Computed properties of V4S5Se2Te (P3m1)

This crystal was built from Mo4S5Se2Te (P3m1; itself made from MoS2 by substitution) by replacing Mo by V.

VASP relaxed the cell in r2SCAN+D3(BJ), with PBE PAW potentials (S, V_sv, Se, Te), a 500 eV cutoff, Gaussian smearing of 0.1 eV. That geometry also served for TASK (VASP). A copy was also relaxed with rev-vdW-DF2 (VASP).

Computing times, on virtual CPUs of a shared Intel Xeon server
Method | k-points | One run
r2SCAN+D3(BJ) (VASP) | 12×12×2 | not given
r2SCAN+D3(BJ) (GPAW) | 12×12×2 | 22 min on 8 CPUs
rev-vdW-DF2 (VASP) | 12×12×2 | not given
TASK (VASP) | 12×12×2 | not given
HSE06+D3(BJ) (VASP) | 7×7×1 | not given
PBEsol+DMFT (w2dynamics) | 12×12×2 | not given
One run is the wall time to compute the 12-atom cell from scratch, at fixed geometry with those k-points, plus any analysis of its bands, orbitals and charges, which differs between methods. DMFT's k-points and times are for primitive cells, which can have fewer atoms, and one run covers its bands and all the iterations of its loop.

r2SCAN+D3(BJ) tends to overstate a metal's moments. The formation energy's elemental references include the S8 molecule. TASK is a meta-GGA for band gaps, whose exchange depends strongly on the kinetic energy density, with LDA correlation. The density of states is a broadened average over interpolated bands, and can be 20% or more from the value at the Fermi level itself. The spins were started parallel, and another order may lie lower.

{"space_group": "P3m1 (No. 156)", "abc_angstrom": [3.26, 3.26, 24.815], "angles": [90, 90, 120], "sites": [["S", "1b", 0.3333, 0.6667, 0.3064], ["S", "1a", 0, 0, 0.185], ["S", "1a", 0, 0, 0.0676], ["S", "1a", 0, 0, 0.6871], ["S", "1a", 0, 0, 0.5698], ["Se", "1b", 0.3333, 0.6667, 0.8124], ["Se", "1b", 0.3333, 0.6667, 0.9412], ["V", "1b", 0.3333, 0.6667, 0.1264], ["V", "1a", 0, 0, 0.3608], ["V", "1b", 0.3333, 0.6667, 0.6286], ["V", "1a", 0, 0, 0.8768], ["Te", "1b", 0.3333, 0.6667, 0.4381]]}

Method | Formation energy (eV/atom) | Spin moment per atom (μB) | Volume per atom (Å³) | Density of states within 0.4 eV of E_F (states/eV per atom)
r2SCAN+D3(BJ) | −0.923 | 0.32 | 19.03 | 0.33
rev-vdW-DF2 | −0.849 | 0.25 | 18.70 | 0.60
TASK | n/a | 0.34 | n/a | 0.21

It has no band gap in r2SCAN+D3(BJ), and the states at the Fermi level are mainly V d. Dynamical mean-field theory (PBEsol+DMFT in w2dynamics; U = 4.9 eV and J = 0.64 eV on V d; a static U of 3 eV on S p and 3 eV on Se p and 2 eV on Te p) describes the paramagnet at 600 K. Such results depend on U and J, and some true Mott insulators stay metals. The paramagnet is a metal whose quasiparticles are damped, so its mass enhancement is rough. It has a mass enhancement of 1.6 and no large unscreened d moment.